Relaxed structures: KIrS2

Films of KIrS2 with (11-20) faces were cut to different thicknesses. Each has the bulk's composition, and bare surfaces. Indices refer to the conventional cell of the ordered crystal (R3m). The in-plane lattice was held at the bulk's, and all atoms relaxed.

The (11-20) surface of KIrS2 (R3m), 5.5 Å film, relaxed in r2SCAN:
12
Lattice="7.1574 0.0353 0 -1.9349 6.0957 0 0 0 16.6852" pbc="T T F"
K -0.926 3.123 5.911
S 0.534 5.867 6.498
S 3.304 4.244 6.568
Ir 2.833 2.012 6.794
S 4.342 1.288 8.343
S 1.348 2.818 8.343
Ir 1.888 5.091 8.343
K 5.236 6.049 8.343
Ir 2.833 2.012 9.891
S 3.304 4.244 10.117
S 0.534 5.867 10.187
K -0.926 3.123 10.774

The (11-20) surface of KIrS2 (R3m), 5.5 Å film, relaxed in PBEsol:
12
Lattice="7.0324 -0.0001 0 -1.9312 6.0839 0 0 0 16.6852" pbc="T T F"
K -0.928 3.116 5.915
S 0.519 5.841 6.495
S 3.206 4.211 6.585
Ir 2.766 1.989 6.817
S 4.287 1.267 8.343
S 1.274 2.804 8.343
Ir 1.825 5.071 8.343
K -1.889 6 8.343
Ir 2.766 1.989 9.868
S 3.206 4.211 10.1
S 0.519 5.841 10.19
K -0.928 3.116 10.77

The (11-20) surface of KIrS2 (R3m), 9.2 Å film, relaxed in r2SCAN:
20
Lattice="7.1574 0.0353 0 -1.9349 6.0957 0 0 0 20.3704" pbc="T T F"
K -0.916 3.165 5.854
S 0.566 5.826 6.452
S 3.383 4.237 6.602
Ir 2.843 1.976 6.753
K 5.216 6.119 8.163
S 1.456 2.783 8.342
S 4.233 1.3 8.387
Ir 1.894 5.076 8.352
Ir 2.828 2.03 10.185
K 6.119 3.115 10.185
S 3.308 4.411 10.185
S 0.443 5.757 10.185
S 4.233 1.3 11.984
S 1.456 2.783 12.029
Ir 1.894 5.076 12.018
K 5.216 6.119 12.208
Ir 2.843 1.976 13.618
S 3.383 4.237 13.768
S 0.566 5.826 13.919
K -0.916 3.165 14.516

The (11-20) surface of KIrS2 (R3m), 9.2 Å film, relaxed in PBEsol:
20
Lattice="7.0324 -0.0001 0 -1.9312 6.0839 0 0 0 20.3704" pbc="T T F"
K -0.901 3.169 5.876
S 0.566 5.813 6.445
S 3.26 4.21 6.584
Ir 2.79 1.962 6.755
K -1.925 6.067 8.151
S 1.417 2.763 8.347
S 4.143 1.265 8.399
Ir 1.827 5.045 8.356
Ir 2.755 2.003 10.185
K 6.003 3.073 10.185
S 3.212 4.368 10.185
S 0.411 5.73 10.185
S 4.143 1.265 11.971
S 1.417 2.763 12.024
Ir 1.827 5.045 12.014
K -1.925 6.067 12.219
Ir 2.79 1.962 13.615
S 3.26 4.21 13.786
S 0.566 5.813 13.925
K -0.901 3.169 14.495

The (11-20) surface of KIrS2 (R3m), 12.9 Å film, relaxed in r2SCAN:
28
Lattice="7.1574 0.0353 0 -1.9349 6.0957 0 0 0 24.0556" pbc="T T F"
K -0.887 3.165 5.836
S 0.6 5.818 6.448
S 3.422 4.229 6.623
Ir 2.874 1.969 6.753
K -1.926 6.095 8.132
S 1.476 2.774 8.334
S 4.25 1.297 8.403
Ir 1.912 5.07 8.355
K 6.129 3.112 10.087
Ir 2.822 2.029 10.196
S 3.287 4.407 10.222
S 0.448 5.756 10.17
K 7.116 0.05 12.028
S 4.221 1.353 12.028
S 1.415 2.723 12.028
Ir 1.846 5.079 12.028
S 3.287 4.407 13.833
Ir 2.822 2.029 13.86
S 0.448 5.756 13.886
K 6.129 3.112 13.968
S 4.25 1.297 15.653
S 1.476 2.774 15.722
Ir 1.912 5.07 15.7
K -1.926 6.095 15.923
Ir 2.874 1.969 17.302
S 3.422 4.229 17.433
S 0.6 5.818 17.607
K -0.887 3.165 18.22

The (11-20) surface of KIrS2 (R3m), 12.9 Å film, relaxed in PBEsol:
28
Lattice="7.0324 -0.0001 0 -1.9312 6.0839 0 0 0 24.0556" pbc="T T F"
K -0.87 3.169 5.867
S 0.602 5.806 6.447
S 3.303 4.202 6.612
Ir 2.822 1.955 6.761
K -1.908 6.081 8.122
S 1.44 2.757 8.344
S 4.161 1.265 8.422
Ir 1.848 5.042 8.363
K 6.013 3.071 10.101
Ir 2.751 2.003 10.198
S 3.191 4.366 10.226
S 0.417 5.732 10.171
K 6.999 0.015 12.028
S 4.12 1.316 12.028
S 1.379 2.706 12.028
Ir 1.777 5.047 12.028
S 3.191 4.366 13.83
Ir 2.751 2.003 13.857
S 0.417 5.732 13.884
K 6.013 3.071 13.955
S 4.161 1.265 15.634
S 1.44 2.757 15.711
Ir 1.848 5.042 15.693
K -1.908 6.081 15.934
Ir 2.822 1.955 17.295
S 3.303 4.202 17.444
S 0.602 5.806 17.609
K -0.87 3.169 18.188

The (11-20) surface of KIrS2 (R3m), 16.6 Å film, relaxed in r2SCAN:
36
Lattice="7.1574 0.0353 0 -1.9349 6.0957 0 0 0 27.7408" pbc="T T F"
K -0.868 3.164 5.829
S 0.62 5.815 6.448
S 3.443 4.227 6.623
Ir 2.893 1.967 6.751
K -1.908 6.095 8.126
S 1.492 2.771 8.329
S 4.267 1.292 8.402
Ir 1.929 5.067 8.355
K 6.141 3.109 10.066
Ir 2.835 2.026 10.195
S 3.3 4.404 10.226
S 0.465 5.752 10.168
K 7.113 0.048 12
S 4.227 1.358 12.035
S 1.424 2.718 12.02
Ir 1.851 5.08 12.028
Ir 2.811 2.035 13.87
K 6.131 3.098 13.87
S 3.259 4.413 13.87
S 0.446 5.763 13.87
K 7.113 0.048 15.741
S 4.227 1.358 15.706
S 1.424 2.718 15.721
Ir 1.851 5.08 15.713
Ir 2.835 2.026 17.546
S 3.3 4.404 17.514
S 0.465 5.752 17.573
K 6.141 3.109 17.675
S 4.267 1.292 19.339
S 1.492 2.771 19.412
Ir 1.929 5.067 19.386
K -1.908 6.095 19.615
Ir 2.893 1.967 20.99
S 3.443 4.227 21.117
S 0.62 5.815 21.293
K -0.868 3.164 21.911

The (11-20) surface of KIrS2 (R3m), 16.6 Å film, relaxed in PBEsol:
36
Lattice="7.0324 -0.0001 0 -1.9312 6.0839 0 0 0 27.7408" pbc="T T F"
K -0.85 3.169 5.865
S 0.625 5.804 6.449
S 3.324 4.2 6.615
Ir 2.843 1.953 6.762
K -1.889 6.082 8.117
S 1.459 2.754 8.343
S 4.179 1.262 8.425
Ir 1.867 5.04 8.365
K 6.027 3.069 10.085
Ir 2.765 2.001 10.201
S 3.204 4.364 10.234
S 0.435 5.729 10.172
K 6.996 0.014 12
S 4.125 1.323 12.041
S 1.389 2.701 12.025
Ir 1.782 5.048 12.031
Ir 2.741 2.01 13.87
K 6.013 3.057 13.87
S 3.159 4.373 13.87
S 0.414 5.74 13.87
K 6.996 0.014 15.741
S 4.125 1.323 15.7
S 1.389 2.701 15.716
Ir 1.782 5.048 15.71
Ir 2.765 2.001 17.54
S 3.204 4.364 17.507
S 0.435 5.729 17.569
K 6.027 3.069 17.656
S 4.179 1.262 19.316
S 1.459 2.754 19.398
Ir 1.867 5.04 19.375
K -1.889 6.082 19.623
Ir 2.843 1.953 20.979
S 3.324 4.2 21.126
S 0.625 5.804 21.292
K -0.85 3.169 21.876
